Relaxed structures from a DFT study of Pb on W's site in WS2 (P63/mmc)

They can include metastable forms and reference structures, such as a clean host or a free molecule. Learned potentials proposed many of the starting structures, and made any amorphous part.

A periodic cell (PbS36W17), relaxed in r2SCAN+rVV10:
54
Lattice="9.5115 0 0 4.7557 8.2372 0 0 0 12.4942" pbc="T T T"
S 1.752 0.778 1.503
S 7.757 0.812 1.517
S 4.743 0.906 1.532
S 9.482 3.872 1.508
S 7.97 6.429 1.501
S 11.072 6.407 1.52
S 3.183 3.673 1.573
S 6.357 3.658 1.57
S 4.758 6.435 1.571
W 3.24 1.83 3.119
W 6.242 1.811 3.12
Pb 9.563 1.865 3.116
W 4.779 4.598 3.12
W 7.898 4.702 3.12
W 11.127 4.652 3.119
W 6.444 7.229 3.119
W 12.598 7.239 3.119
W 9.51 7.318 3.119
S 1.75 0.778 4.732
S 7.759 0.812 4.719
S 4.743 0.905 4.707
S 3.183 3.672 4.666
S 6.358 3.656 4.669
S 9.483 3.87 4.73
S 4.758 6.435 4.668
S 7.97 6.429 4.737
S 11.073 6.406 4.719
S 3.169 1.83 7.809
S 6.339 1.829 7.809
S 9.51 1.829 7.806
S 4.754 4.575 7.807
S 7.923 4.574 7.81
S 11.096 4.574 7.808
S 6.339 7.32 7.811
S 9.511 7.323 7.811
S 12.68 7.321 7.809
W 1.588 0.919 9.369
W 4.758 0.92 9.368
W 7.929 0.918 9.368
W 3.173 3.664 9.368
W 6.342 3.664 9.369
W 9.514 3.664 9.368
W 4.758 6.409 9.368
W 7.929 6.41 9.368
W 11.101 6.409 9.368
S 3.169 1.831 10.929
S 6.339 1.829 10.929
S 9.51 1.829 10.93
S 4.754 4.575 10.929
S 7.924 4.574 10.925
S 11.096 4.575 10.927
S 6.338 7.32 10.926
S 9.512 7.321 10.926
S 12.68 7.321 10.928

A periodic cell (PbS36W17, atomic moments summing to 1.7 μB), relaxed in r2SCAN+rVV10:
54
Lattice="9.5115 0 0 4.7557 8.2372 0 0 0 12.4942" pbc="T T T"
S 1.761 0.801 1.509
S 7.775 0.828 1.523
S 4.769 0.891 1.502
S 9.5 3.88 1.506
S 7.956 6.43 1.508
S 11.08 6.437 1.504
S 3.144 3.648 1.587
S 6.349 3.663 1.575
S 4.759 6.409 1.573
W 3.285 1.775 3.12
W 6.235 1.8 3.12
Pb 9.542 1.855 3.117
W 4.751 4.573 3.12
W 7.892 4.69 3.119
W 11.106 4.706 3.119
W 6.414 7.236 3.119
W 12.609 7.244 3.12
W 9.52 7.331 3.12
S 1.761 0.798 4.729
S 7.777 0.828 4.715
S 4.77 0.89 4.738
S 3.144 3.648 4.652
S 6.349 3.663 4.663
S 9.499 3.88 4.731
S 4.76 6.409 4.667
S 7.956 6.429 4.731
S 11.081 6.436 4.735
S 3.17 1.83 7.809
S 6.34 1.83 7.809
S 9.511 1.83 7.806
S 4.754 4.574 7.806
S 7.924 4.574 7.809
S 11.096 4.575 7.808
S 6.338 7.321 7.81
S 9.511 7.322 7.811
S 12.681 7.322 7.808
W 1.588 0.919 9.368
W 4.759 0.92 9.368
W 7.93 0.919 9.368
W 3.174 3.664 9.368
W 6.342 3.664 9.368
W 9.515 3.664 9.368
W 4.758 6.408 9.367
W 7.929 6.41 9.368
W 11.101 6.41 9.367
S 3.169 1.83 10.928
S 6.34 1.829 10.928
S 9.51 1.83 10.93
S 4.753 4.575 10.929
S 7.924 4.575 10.926
S 11.096 4.576 10.927
S 6.338 7.32 10.927
S 9.511 7.321 10.925
S 12.681 7.321 10.927

A periodic cell (PbS36W17, charge +2), relaxed in r2SCAN+rVV10:
54
Lattice="9.5115 0 0 4.7557 8.2372 0 0 0 12.4942" pbc="T T T"
S 1.77 0.771 1.508
S 7.771 0.822 1.533
S 4.758 0.89 1.523
S 9.481 3.897 1.51
S 7.963 6.43 1.484
S 11.075 6.427 1.518
S 3.148 3.646 1.593
S 6.356 3.652 1.581
S 4.756 6.419 1.576
W 3.273 1.779 3.131
W 6.236 1.798 3.127
Pb 9.565 1.864 3.119
W 4.76 4.58 3.127
W 7.873 4.725 3.13
W 11.106 4.697 3.124
W 6.439 7.199 3.123
W 12.604 7.24 3.129
W 9.507 7.321 3.128
S 1.764 0.774 4.741
S 7.776 0.825 4.719
S 4.759 0.891 4.736
S 3.144 3.65 4.662
S 6.355 3.654 4.676
S 9.482 3.893 4.74
S 4.756 6.42 4.676
S 11.073 6.425 4.737
S 7.961 6.43 4.771
S 3.169 1.83 7.813
S 6.338 1.829 7.812
S 9.51 1.83 7.81
S 4.752 4.574 7.811
S 7.923 4.575 7.813
S 11.096 4.574 7.811
S 6.338 7.321 7.815
S 9.51 7.325 7.815
S 12.681 7.322 7.812
W 1.589 0.919 9.368
W 4.758 0.922 9.367
W 7.932 0.921 9.367
W 3.175 3.666 9.367
W 6.343 3.664 9.367
W 9.515 3.666 9.366
W 4.758 6.41 9.367
W 7.931 6.412 9.367
W 11.102 6.409 9.366
S 3.168 1.831 10.923
S 6.339 1.83 10.922
S 9.51 1.83 10.925
S 4.752 4.575 10.923
S 7.923 4.575 10.918
S 11.096 4.576 10.921
S 6.338 7.32 10.921
S 9.513 7.32 10.918
S 12.679 7.32 10.921

A periodic cell (PbS36W17, charge -2), relaxed in r2SCAN+rVV10:
54
Lattice="9.5115 0 0 4.7557 8.2372 0 0 0 12.4942" pbc="T T T"
S 1.771 0.775 1.502
S 4.785 0.887 1.507
S 9.496 3.865 1.51
S 7.968 6.42 1.546
S 11.104 6.425 1.515
S 7.828 0.846 1.561
S 3.162 3.638 1.586
S 6.355 3.66 1.584
S 4.777 6.385 1.584
W 3.289 1.776 3.13
W 6.249 1.797 3.129
Pb 9.624 1.866 3.136
W 4.76 4.556 3.13
W 7.917 4.659 3.128
W 11.122 4.673 3.128
W 6.415 7.241 3.131
W 12.636 7.234 3.131
W 9.539 7.323 3.129
S 7.826 0.84 4.703
S 3.16 3.64 4.673
S 6.357 3.66 4.672
S 4.776 6.384 4.678
S 7.97 6.419 4.713
S 11.104 6.424 4.743
S 1.777 0.77 4.762
S 4.785 0.885 4.752
S 9.497 3.866 4.751
S 3.17 1.829 7.812
S 6.339 1.828 7.811
S 9.509 1.831 7.81
S 4.753 4.574 7.809
S 7.922 4.575 7.813
S 11.095 4.575 7.811
S 6.336 7.319 7.813
S 9.509 7.322 7.812
S 12.68 7.322 7.809
W 1.587 0.917 9.373
W 4.758 0.918 9.374
W 7.928 0.919 9.374
W 3.172 3.664 9.374
W 6.34 3.662 9.374
W 9.512 3.665 9.375
W 4.755 6.408 9.374
W 7.927 6.41 9.374
W 11.099 6.41 9.373
S 3.168 1.83 10.937
S 6.34 1.829 10.939
S 9.51 1.83 10.938
S 4.753 4.575 10.94
S 7.921 4.575 10.935
S 11.095 4.577 10.936
S 6.337 7.321 10.935
S 9.51 7.321 10.936
S 12.679 7.323 10.936

A periodic cell (PbS36W17, charge -2, atomic moments summing to 1.5 μB), relaxed in r2SCAN+rVV10:
54
Lattice="9.5115 0 0 4.7557 8.2372 0 0 0 12.4942" pbc="T T T"
S 1.778 0.785 1.467
S 7.73 0.801 1.468
S 4.755 0.906 1.526
S 9.496 3.895 1.47
S 7.957 6.426 1.528
S 11.083 6.417 1.526
S 3.167 3.662 1.574
S 6.354 3.664 1.575
S 4.762 6.423 1.578
W 3.244 1.81 3.119
W 6.252 1.809 3.119
Pb 9.537 1.849 3.117
W 4.76 4.581 3.119
W 7.917 4.674 3.119
W 11.111 4.654 3.119
W 6.423 7.264 3.12
W 9.515 7.326 3.12
W 12.613 7.256 3.12
S 4.757 0.905 4.713
S 3.166 3.662 4.665
S 6.355 3.663 4.662
S 4.762 6.422 4.663
S 7.957 6.425 4.711
S 11.084 6.415 4.714
S 1.779 0.783 4.771
S 7.732 0.8 4.769
S 9.496 3.892 4.768
S 3.17 1.831 7.807
S 6.34 1.829 7.806
S 9.51 1.831 7.804
S 4.755 4.577 7.803
S 7.924 4.575 7.807
S 11.096 4.575 7.806
S 6.338 7.32 7.808
S 9.51 7.323 7.806
S 12.681 7.322 7.805
W 1.588 0.918 9.368
W 4.759 0.92 9.369
W 7.929 0.918 9.368
W 3.175 3.664 9.368
W 6.342 3.663 9.367
W 9.514 3.664 9.368
W 4.757 6.408 9.368
W 7.928 6.41 9.368
W 11.101 6.409 9.367
S 3.169 1.83 10.931
S 6.341 1.829 10.931
S 9.511 1.829 10.932
S 4.756 4.575 10.933
S 7.923 4.574 10.928
S 11.097 4.576 10.929
S 6.339 7.321 10.929
S 9.512 7.32 10.93
S 12.681 7.322 10.93

A periodic cell (PbS36W17, charge -4), relaxed in r2SCAN+rVV10:
54
Lattice="9.5115 0 0 4.7557 8.2372 0 0 0 12.4942" pbc="T T T"
S 7.7 0.786 1.415
S 1.79 0.807 1.463
S 4.767 0.902 1.507
S 9.52 3.907 1.462
S 7.949 6.426 1.541
S 11.091 6.438 1.516
S 3.151 3.652 1.576
S 6.354 3.667 1.578
S 4.764 6.415 1.585
W 3.268 1.782 3.121
W 6.252 1.8 3.115
Pb 9.477 1.813 3.121
W 4.744 4.566 3.12
W 7.933 4.658 3.116
W 11.098 4.682 3.116
W 6.409 7.285 3.122
W 9.524 7.336 3.119
W 12.616 7.264 3.124
S 4.775 0.899 4.731
S 3.15 3.653 4.662
S 6.358 3.665 4.654
S 4.765 6.412 4.661
S 7.95 6.425 4.697
S 11.089 6.429 4.723
S 1.799 0.801 4.781
S 7.701 0.783 4.823
S 9.519 3.901 4.774
S 3.17 1.83 7.801
S 6.341 1.829 7.798
S 9.508 1.833 7.801
S 4.758 4.581 7.793
S 7.924 4.577 7.807
S 11.098 4.573 7.803
S 6.336 7.314 7.803
S 9.517 7.328 7.804
S 12.686 7.327 7.797
W 1.587 0.916 9.366
W 4.758 0.93 9.371
W 7.927 0.916 9.368
W 3.176 3.662 9.368
W 6.34 3.657 9.363
W 9.515 3.663 9.371
W 4.752 6.41 9.372
W 7.933 6.415 9.368
W 11.111 6.407 9.365
S 3.166 1.831 10.937
S 6.347 1.831 10.939
S 9.512 1.826 10.935
S 4.762 4.575 10.942
S 7.917 4.577 10.929
S 11.1 4.577 10.932
S 6.338 7.32 10.931
S 9.519 7.326 10.933
S 12.682 7.323 10.938

A periodic cell (PbS36W17, charge -3, atomic moments summing to 0.7 μB), relaxed in r2SCAN+rVV10:
54
Lattice="9.5115 0 0 4.7557 8.2372 0 0 0 12.4942" pbc="T T T"
S 1.792 0.78 1.467
S 7.756 0.8 1.47
S 4.78 0.888 1.502
S 9.514 3.892 1.465
S 7.961 6.415 1.54
S 11.099 6.424 1.511
S 3.159 3.638 1.577
S 6.356 3.657 1.573
S 4.774 6.394 1.577
W 3.281 1.772 3.12
W 6.253 1.796 3.115
Pb 9.546 1.836 3.101
W 4.755 4.556 3.119
W 7.926 4.648 3.116
W 11.112 4.671 3.117
W 12.628 7.239 3.12
W 6.414 7.257 3.121
W 9.536 7.324 3.12
S 4.784 0.887 4.736
S 3.158 3.639 4.66
S 6.359 3.656 4.659
S 4.773 6.392 4.665
S 7.961 6.412 4.698
S 11.099 6.42 4.728
S 1.785 0.783 4.764
S 7.768 0.803 4.755
S 9.514 3.874 4.76
S 3.171 1.83 7.808
S 6.341 1.828 7.807
S 9.511 1.833 7.806
S 4.756 4.578 7.802
S 7.923 4.575 7.81
S 11.097 4.576 7.808
S 6.336 7.319 7.81
S 9.511 7.324 7.807
S 12.682 7.325 7.805
W 1.588 0.918 9.371
W 4.759 0.919 9.374
W 7.93 0.919 9.372
W 3.176 3.665 9.372
W 6.34 3.661 9.371
W 9.514 3.665 9.374
W 4.755 6.409 9.373
W 7.929 6.411 9.372
W 11.101 6.411 9.371
S 3.169 1.831 10.937
S 6.343 1.829 10.94
S 9.512 1.83 10.938
S 4.757 4.576 10.941
S 7.92 4.575 10.934
S 11.098 4.578 10.935
S 6.338 7.322 10.934
S 9.512 7.322 10.938
S 12.68 7.324 10.937

A periodic cell (PbS36W17, charge -1, atomic moments summing to 0.8 μB), relaxed in r2SCAN+rVV10:
54
Lattice="9.5115 0 0 4.7557 8.2372 0 0 0 12.4942" pbc="T T T"
S 1.738 0.786 1.507
S 7.78 0.829 1.538
S 4.749 0.901 1.519
S 9.477 3.867 1.505
S 7.955 6.426 1.518
S 11.073 6.416 1.518
S 3.16 3.66 1.575
S 6.341 3.663 1.573
S 4.753 6.414 1.574
W 3.247 1.81 3.12
W 6.234 1.809 3.121
Pb 9.568 1.875 3.133
W 4.754 4.58 3.12
W 7.891 4.682 3.12
W 11.113 4.659 3.12
W 6.416 7.24 3.121
W 12.603 7.242 3.121
W 9.507 7.322 3.12
S 1.745 0.781 4.741
S 7.773 0.823 4.711
S 4.749 0.9 4.721
S 3.161 3.66 4.665
S 6.341 3.663 4.667
S 9.478 3.872 4.742
S 4.754 6.413 4.667
S 7.955 6.426 4.722
S 11.073 6.415 4.722
S 3.17 1.83 7.807
S 6.34 1.829 7.806
S 9.51 1.83 7.804
S 4.754 4.575 7.804
S 7.923 4.575 7.807
S 11.096 4.575 7.806
S 6.338 7.32 7.808
S 9.511 7.323 7.808
S 12.681 7.322 7.805
W 1.588 0.918 9.367
W 4.759 0.92 9.367
W 7.929 0.919 9.367
W 3.173 3.664 9.367
W 6.342 3.664 9.367
W 9.514 3.664 9.367
W 4.757 6.409 9.367
W 7.928 6.41 9.367
W 11.101 6.41 9.367
S 3.169 1.83 10.928
S 6.34 1.829 10.929
S 9.51 1.83 10.929
S 4.754 4.575 10.93
S 7.923 4.575 10.926
S 11.096 4.575 10.927
S 6.338 7.321 10.927
S 9.511 7.321 10.927
S 12.681 7.322 10.928

A periodic cell (PbS36W17, charge -1, atomic moments summing to 2.4 μB), relaxed in r2SCAN+rVV10:
54
Lattice="9.5115 0 0 4.7557 8.2372 0 0 0 12.4942" pbc="T T T"
S 1.784 0.79 1.473
S 7.729 0.804 1.477
S 4.761 0.894 1.513
S 9.501 3.905 1.474
S 7.946 6.425 1.522
S 11.077 6.433 1.517
S 3.138 3.647 1.587
S 6.348 3.66 1.579
S 4.754 6.413 1.577
W 3.261 1.773 3.121
W 6.242 1.798 3.12
Pb 9.518 1.839 3.129
W 4.745 4.572 3.12
W 7.902 4.676 3.12
W 11.089 4.689 3.12
W 6.406 7.253 3.12
W 9.514 7.33 3.12
W 12.608 7.254 3.121
S 4.763 0.892 4.727
S 3.138 3.647 4.654
S 6.348 3.66 4.66
S 4.755 6.412 4.664
S 7.946 6.424 4.718
S 11.077 6.431 4.723
S 1.787 0.786 4.771
S 7.729 0.802 4.769
S 9.5 3.908 4.771
S 3.171 1.831 7.808
S 6.34 1.831 7.808
S 9.511 1.831 7.804
S 4.755 4.576 7.804
S 7.924 4.576 7.808
S 11.097 4.576 7.807
S 6.339 7.321 7.809
S 9.511 7.324 7.808
S 12.683 7.323 7.807
W 1.589 0.919 9.367
W 4.76 0.92 9.368
W 7.931 0.92 9.367
W 3.175 3.665 9.367
W 6.342 3.665 9.367
W 9.515 3.665 9.367
W 4.759 6.408 9.367
W 7.929 6.41 9.367
W 11.101 6.41 9.367
S 3.17 1.831 10.928
S 6.342 1.83 10.928
S 9.511 1.831 10.931
S 4.755 4.575 10.931
S 7.924 4.575 10.926
S 11.098 4.576 10.927
S 6.339 7.321 10.927
S 9.512 7.321 10.927
S 12.682 7.321 10.927

A periodic cell (PbS36W17, charge +1, atomic moments summing to 0.8 μB), relaxed in r2SCAN+rVV10:
54
Lattice="9.5115 0 0 4.7557 8.2372 0 0 0 12.4942" pbc="T T T"
S 1.765 0.776 1.503
S 7.767 0.821 1.519
S 4.755 0.897 1.518
S 9.482 3.891 1.504
S 7.967 6.433 1.481
S 11.075 6.423 1.514
S 3.16 3.657 1.583
S 6.358 3.655 1.573
S 4.757 6.426 1.57
W 3.265 1.792 3.121
W 6.239 1.8 3.12
Pb 9.556 1.862 3.115
W 4.771 4.589 3.12
W 7.879 4.724 3.121
W 11.11 4.685 3.119
W 6.442 7.207 3.119
W 12.604 7.244 3.119
W 9.509 7.323 3.12
S 1.762 0.777 4.735
S 7.77 0.821 4.718
S 4.756 0.895 4.723
S 3.159 3.657 4.657
S 6.358 3.654 4.668
S 9.483 3.889 4.734
S 4.758 6.426 4.669
S 11.075 6.421 4.725
S 7.967 6.432 4.759
S 3.169 1.829 7.81
S 6.339 1.829 7.81
S 9.51 1.829 7.806
S 4.753 4.574 7.808
S 7.923 4.574 7.811
S 11.096 4.574 7.809
S 6.339 7.321 7.812
S 9.511 7.323 7.812
S 12.681 7.321 7.809
W 1.588 0.919 9.369
W 4.759 0.92 9.368
W 7.93 0.919 9.368
W 3.174 3.664 9.368
W 6.342 3.664 9.368
W 9.515 3.664 9.367
W 4.758 6.408 9.367
W 7.929 6.41 9.368
W 11.101 6.409 9.367
S 3.169 1.831 10.928
S 6.34 1.829 10.927
S 9.51 1.83 10.93
S 4.753 4.575 10.928
S 7.924 4.574 10.924
S 11.096 4.575 10.926
S 6.338 7.32 10.925
S 9.512 7.321 10.924
S 12.68 7.321 10.926

A periodic cell (PbS76W37, charge +1, atomic moments summing to 0.9 μB), relaxed in r2SCAN+rVV10:
114
Lattice="-11.0967 -8.2372 0 -12.6819 5.4914 0 -6.341 0 -12.4942" pbc="T T T"
S -15.655 -7.451 -10.985
S -17.444 -4.334 -10.98
S -25.29 -1.866 -10.952
S -9.585 -1.89 -10.956
S -15.846 -1.748 -10.956
S -8.127 0.79 -10.974
S -11.171 0.882 -10.953
S -15.793 3.61 -10.954
S -23.752 -4.587 -10.938
S -20.597 -4.586 -10.918
S -14.292 -4.593 -10.912
S -12.707 -1.852 -10.938
S -22.178 -1.834 -10.938
S -19.037 -1.746 -10.949
S -23.797 0.896 -10.937
S -20.622 0.929 -10.939
S -17.45 0.946 -10.938
S -14.27 0.915 -10.941
S -19.033 3.677 -10.915
W -14.141 -6.455 -9.372
Pb -17.431 -6.398 -9.375
W -25.33 -3.687 -9.371
W -22.181 -3.661 -9.371
W -12.697 -3.677 -9.371
W -19.064 -3.53 -9.371
W -15.832 -3.522 -9.371
W -8.039 -1.012 -9.372
W -23.755 -0.929 -9.371
W -20.615 -0.886 -9.371
W -17.438 -0.87 -9.371
W -14.269 -0.9 -9.371
W -11.136 -0.941 -9.372
W -22.224 1.81 -9.371
W -19.038 1.842 -9.371
W -15.84 1.821 -9.371
W -12.696 1.82 -9.371
W -9.638 1.794 -9.372
W -17.344 4.476 -9.371
S -15.656 -7.45 -7.76
S -20.597 -4.586 -7.825
S -14.291 -4.592 -7.831
S -11.115 -4.595 -7.805
S -17.443 -4.337 -7.764
S -25.291 -1.866 -7.79
S -12.706 -1.852 -7.805
S -9.585 -1.89 -7.787
S -22.178 -1.834 -7.804
S -19.037 -1.746 -7.793
S -15.845 -1.749 -7.786
S -8.125 0.791 -7.771
S -20.622 0.929 -7.804
S -17.449 0.946 -7.804
S -14.269 0.915 -7.802
S -11.17 0.881 -7.79
S -15.793 3.61 -7.789
S -12.655 3.65 -7.804
S -19.033 3.678 -7.828
S -17.437 -6.406 -4.693
S -14.262 -6.406 -4.685
S -11.095 -6.405 -4.677
S -22.192 -3.658 -4.682
S -19.024 -3.658 -4.686
S -15.848 -3.659 -4.686
S -12.679 -3.661 -4.681
S -9.512 -3.662 -4.68
S -20.61 -0.914 -4.681
S -17.437 -0.915 -4.685
S -14.264 -0.914 -4.683
S -11.096 -0.915 -4.682
S -7.927 -0.918 -4.686
S -4.754 -0.918 -4.687
S -19.023 1.831 -4.685
S -15.851 1.83 -4.684
S -12.681 1.832 -4.683
S -9.513 1.832 -4.685
S -14.266 4.578 -4.683
W -12.681 -7.321 -3.12
W -20.608 -4.575 -3.124
W -17.436 -4.575 -3.13
W -14.266 -4.575 -3.124
W -11.096 -4.576 -3.117
W -7.925 -4.575 -3.122
W -22.192 -1.83 -3.118
W -19.022 -1.829 -3.124
W -15.851 -1.83 -3.125
W -12.681 -1.829 -3.122
W -9.51 -1.83 -3.123
W -6.34 -1.83 -3.125
W -17.437 0.916 -3.125
W -14.266 0.916 -3.124
W -11.097 0.916 -3.123
W -7.925 0.916 -3.13
W -4.755 0.916 -3.13
W -15.852 3.661 -3.125
W -12.681 3.662 -3.123
S -14.271 -6.406 -1.565
S -11.096 -6.407 -1.555
S -22.191 -3.664 -1.561
S -19.02 -3.662 -1.566
S -15.852 -3.661 -1.566
S -12.684 -3.658 -1.561
S -9.508 -3.658 -1.56
S -6.339 -3.66 -1.564
S -20.604 -0.914 -1.561
S -17.436 -0.914 -1.565
S -14.268 -0.914 -1.563
S -11.096 -0.913 -1.562
S -7.924 -0.912 -1.566
S -4.755 -0.913 -1.567
S -15.852 1.831 -1.565
S -12.682 1.832 -1.562
S -9.508 1.83 -1.566
S -6.34 1.831 -1.571
S -14.268 4.574 -1.563

A periodic cell (PbS76W37), relaxed in r2SCAN+rVV10:
114
Lattice="-11.0967 -8.2372 0 -12.6819 5.4914 0 -6.341 0 -12.4942" pbc="T T T"
S -15.687 -7.44 -10.961
S -17.419 -4.283 -10.988
S -25.3 -1.864 -10.951
S -9.584 -1.896 -10.951
S -15.832 -1.726 -10.953
S -8.108 0.764 -10.975
S -11.147 0.885 -10.95
S -15.785 3.617 -10.952
S -23.736 -4.578 -10.936
S -20.569 -4.587 -10.916
S -14.288 -4.59 -10.917
S -12.701 -1.85 -10.938
S -22.175 -1.832 -10.937
S -19.032 -1.729 -10.949
S -23.8 0.892 -10.939
S -20.621 0.935 -10.936
S -14.247 0.926 -10.941
S -17.434 0.957 -10.937
S -19.024 3.671 -10.915
W -14.151 -6.44 -9.371
Pb -17.462 -6.349 -9.372
W -25.324 -3.682 -9.372
W -22.16 -3.659 -9.372
W -12.699 -3.679 -9.372
W -19.044 -3.51 -9.372
W -15.812 -3.507 -9.371
W -8.024 -1.023 -9.372
W -23.761 -0.933 -9.372
W -20.612 -0.879 -9.372
W -17.431 -0.853 -9.372
W -14.257 -0.885 -9.371
W -11.132 -0.942 -9.372
W -22.231 1.805 -9.372
W -19.029 1.849 -9.372
W -15.82 1.831 -9.371
W -12.676 1.828 -9.371
W -9.616 1.795 -9.371
W -17.35 4.48 -9.372
S -15.687 -7.439 -7.782
S -20.568 -4.587 -7.827
S -14.288 -4.59 -7.826
S -11.118 -4.599 -7.805
S -17.419 -4.283 -7.756
S -25.3 -1.864 -7.793
S -12.701 -1.85 -7.805
S -9.584 -1.896 -7.792
S -22.175 -1.831 -7.806
S -19.032 -1.729 -7.794
S -15.832 -1.726 -7.79
S -8.108 0.764 -7.769
S -20.621 0.935 -7.807
S -14.248 0.926 -7.801
S -11.147 0.885 -7.793
S -17.435 0.957 -7.806
S -15.785 3.618 -7.791
S -19.024 3.67 -7.829
S -12.64 3.659 -7.807
S -17.436 -6.406 -4.696
S -14.261 -6.406 -4.686
S -11.095 -6.406 -4.677
S -22.192 -3.658 -4.683
S -19.024 -3.657 -4.687
S -15.847 -3.658 -4.688
S -12.679 -3.662 -4.683
S -9.512 -3.663 -4.681
S -20.61 -0.915 -4.681
S -17.437 -0.915 -4.686
S -14.265 -0.914 -4.685
S -11.096 -0.915 -4.685
S -7.926 -0.919 -4.689
S -4.753 -0.918 -4.689
S -19.023 1.83 -4.686
S -15.851 1.83 -4.685
S -12.681 1.832 -4.684
S -9.513 1.832 -4.689
S -14.265 4.578 -4.682
W -12.681 -7.322 -3.118
W -20.607 -4.576 -3.125
W -17.436 -4.575 -3.131
W -14.266 -4.576 -3.124
W -11.096 -4.575 -3.117
W -7.925 -4.576 -3.122
W -22.192 -1.831 -3.116
W -19.022 -1.83 -3.124
W -15.851 -1.83 -3.125
W -12.681 -1.83 -3.123
W -9.51 -1.83 -3.124
W -6.34 -1.83 -3.126
W -17.437 0.915 -3.125
W -14.266 0.916 -3.124
W -11.095 0.916 -3.124
W -7.925 0.915 -3.132
W -4.754 0.915 -3.131
W -15.851 3.661 -3.124
W -12.68 3.661 -3.122
S -14.271 -6.407 -1.563
S -11.097 -6.406 -1.553
S -22.19 -3.664 -1.559
S -19.019 -3.662 -1.566
S -15.852 -3.662 -1.565
S -12.684 -3.658 -1.561
S -9.508 -3.657 -1.559
S -6.339 -3.659 -1.563
S -20.604 -0.915 -1.559
S -17.436 -0.915 -1.564
S -14.267 -0.915 -1.563
S -11.095 -0.914 -1.563
S -7.923 -0.912 -1.567
S -4.755 -0.913 -1.567
S -15.852 1.83 -1.564
S -12.68 1.83 -1.562
S -9.507 1.829 -1.567
S -6.34 1.831 -1.572
S -14.267 4.573 -1.56

A periodic cell (PbS76W37, charge -2), relaxed in r2SCAN+rVV10:
114
Lattice="-11.0967 -8.2372 0 -12.6819 5.4914 0 -6.341 0 -12.4942" pbc="T T T"
S -17.436 -4.323 -10.96
S -28.295 -1.977 -10.963
S -25.254 -1.879 -10.951
S -9.584 -1.9 -10.95
S -15.833 -1.75 -10.952
S -19.026 -1.726 -10.952
S -11.168 0.863 -10.952
S -15.752 3.595 -10.954
S -23.722 -4.602 -10.935
S -20.568 -4.595 -10.904
S -14.272 -4.602 -10.907
S -12.703 -1.865 -10.936
S -22.143 -1.842 -10.935
S -8.118 0.787 -10.945
S -23.787 0.877 -10.935
S -20.611 0.946 -10.936
S -17.429 0.949 -10.935
S -14.252 0.902 -10.945
S -19.01 3.681 -10.904
W -14.109 -6.463 -9.369
Pb -17.388 -6.4 -9.368
W -25.293 -3.7 -9.37
W -22.147 -3.678 -9.371
W -12.689 -3.693 -9.369
W -19.038 -3.511 -9.37
W -15.806 -3.529 -9.37
W -23.725 -0.953 -9.37
W -11.137 -0.958 -9.37
W -8.028 -1.022 -9.37
W -20.592 -0.866 -9.37
W -17.426 -0.864 -9.37
W -14.264 -0.898 -9.37
W -22.228 1.803 -9.37
W -15.806 1.812 -9.371
W -12.689 1.798 -9.37
W -9.635 1.772 -9.37
W -19.019 1.854 -9.371
W -17.304 4.467 -9.371
S -15.611 -7.47 -7.776
S -20.568 -4.595 -7.837
S -14.271 -4.601 -7.832
S -11.104 -4.614 -7.805
S -17.435 -4.322 -7.778
S -25.254 -1.879 -7.789
S -12.703 -1.865 -7.804
S -9.583 -1.9 -7.79
S -22.143 -1.841 -7.806
S -19.026 -1.726 -7.789
S -15.834 -1.75 -7.788
S -8.119 0.787 -7.794
S -20.61 0.946 -7.805
S -17.428 0.949 -7.807
S -14.252 0.903 -7.795
S -11.168 0.864 -7.788
S -15.752 3.595 -7.787
S -12.625 3.635 -7.806
S -19.009 3.681 -7.838
S -17.435 -6.406 -4.697
S -14.26 -6.406 -4.684
S -11.095 -6.405 -4.673
S -22.193 -3.657 -4.68
S -19.025 -3.657 -4.688
S -15.847 -3.659 -4.687
S -12.678 -3.662 -4.679
S -9.514 -3.663 -4.678
S -20.611 -0.914 -4.678
S -17.437 -0.914 -4.685
S -14.264 -0.915 -4.682
S -11.097 -0.916 -4.683
S -7.927 -0.919 -4.689
S -4.753 -0.918 -4.688
S -19.024 1.83 -4.684
S -15.851 1.83 -4.683
S -12.682 1.833 -4.682
S -9.514 1.832 -4.69
S -14.265 4.579 -4.68
W -12.681 -7.321 -3.114
W -20.607 -4.575 -3.124
W -17.436 -4.574 -3.131
W -14.266 -4.575 -3.121
W -11.096 -4.575 -3.112
W -7.925 -4.575 -3.119
W -22.191 -1.829 -3.113
W -19.022 -1.829 -3.122
W -15.851 -1.83 -3.124
W -12.68 -1.83 -3.12
W -9.51 -1.829 -3.122
W -6.34 -1.83 -3.125
W -17.437 0.916 -3.123
W -14.266 0.917 -3.121
W -11.096 0.916 -3.124
W -7.925 0.916 -3.133
W -4.754 0.916 -3.13
W -15.851 3.662 -3.122
W -12.68 3.663 -3.12
S -14.272 -6.407 -1.56
S -22.189 -3.664 -1.557
S -19.019 -3.662 -1.565
S -15.854 -3.662 -1.563
S -12.685 -3.658 -1.555
S -9.508 -3.657 -1.556
S -6.339 -3.659 -1.561
S -20.603 -0.914 -1.556
S -17.435 -0.915 -1.562
S -14.268 -0.914 -1.561
S -11.095 -0.913 -1.56
S -7.924 -0.911 -1.567
S -4.756 -0.913 -1.565
S -15.852 1.831 -1.561
S -12.68 1.831 -1.56
S -9.507 1.829 -1.567
S -6.341 1.831 -1.573
S -14.268 4.574 -1.556
S -11.096 -6.407 -1.548
